Relaxed structures: MoSSe

The S and Se atoms of MoSSe were arranged in different patterns on the sites that they share. All patterns used one cell of 12 atoms with 8 of these sites, and the atoms and the lattice relaxed.

MoSSe (P-3m1), P-3m1 order with 25% unlike pairs, relaxed in PBE+D3(BJ) (VASP):
{"group": "P-3m1", "cell": {"a": 3.212, "c": 24.804}, "sites": [["Mo", "2d", "1/3", "2/3", 0.1201], ["Mo", "2d", "1/3", "2/3", 0.63], ["S", "2d", "1/3", "2/3", 0.3082], ["S", "2d", "1/3", "2/3", 0.9416], ["Se", "2d", "1/3", "2/3", 0.4389], ["Se", "2d", "1/3", "2/3", 0.8109]]}

MoSSe (P-3m1), P-3m1 order with 10% unlike pairs, relaxed in PBE+D3(BJ) (VASP):
{"group": "P-3m1", "cell": {"a": 3.212, "c": 12.41}, "sites": [["Mo", "2d", "1/3", "2/3", 0.2401], ["S", "2d", "1/3", "2/3", 0.8833], ["Se", "2d", "1/3", "2/3", 0.622]]}
